Crystal record: Rb3K3Te2SSe3 (R3)

Rb3K3Te2SSe3 was modelled from RbKTeSe (P3m1) by replacing 33.3% of the Te by S in an ordered pattern.

Structure relaxed by HSE06 in our DFT code. Relaxed separately: r2SCAN (our DFT code) and the machine-learned potential PET-OMat-S.

Computing times, on virtual CPUs of a shared AMD EPYC server
Method | k-points | One run
HSE06 (our DFT code) | 4×4×4 | 78 s on 6 CPUs
r2SCAN (our DFT code) | 4×4×4 | 96 s on 1 CPU
r2SCAN+D3(BJ)-ATM (our DFT code) | 4×4×4 | 61 s on 1 CPU
DD-RSH-CAM (our DFT code) | 2×2×2 | 1.8 min on 1 CPU
PET-OMat-S | n/a | under 1 s on 1 CPU
One run is the wall time to compute the 12-atom cell from scratch, at fixed geometry with those k-points, plus any analysis of its bands, orbitals and charges, which differs between methods. One run of DD-RSH-CAM (our DFT code) leaves out the run for its permittivity.

Spin-orbit coupling is left out of the properties listed below, though the crystal holds Te. The formation energy's elemental references include the S8 molecule.

Property | Method and value
Band gap (eV) | HSE06 gives 1.57, r2SCAN gives 0.95
Formation energy (eV/atom) | HSE06 gives −1.000, r2SCAN gives −1.074, PET-OMat-S gives −0.901
Volume per atom (Å³) | HSE06 gives 39.83, r2SCAN gives 39.37, PET-OMat-S gives 40.55
Bulk modulus (GPa) | PET-OMat-S gives 13

In HSE06 the gap is indirect. SOGGA11 in the program VASP disagrees on the volume per atom, giving 50.06 Å³. The hybrid DD-RSH-CAM in our DFT code disagrees on the band gap, giving 2.72 eV.

At 0 K, HSE06 finds no imaginary vibration at the zone centre. Its HSE06 energy of mixing from RbKTeSe and RbKSSe in the P3m1 structure is +5 meV/atom.

The crystal is trigonal (R3). Its primitive cell in POSCAR format:
Rb3K3Te2SSe3
1.0
5.4075 0 6.2911
-2.7037 4.683 6.2911
-2.7037 -4.683 6.2911
K Se Rb S Te
3 3 3 1 2
Direct
0.17 0.4795 0.822
0.4886 0.8366 0.1461
0.8128 0.1553 0.5033
0.428 0.0946 0.7613
0.7616 0.4283 0.0949
0.0928 0.7594 0.4261
0.9789 0.0128 0.9969
0.3462 0.3302 0.3122
0.6636 0.6456 0.6795
0.549 0.2157 0.8824
0.8987 0.5654 0.2321
0.2304 0.8971 0.5637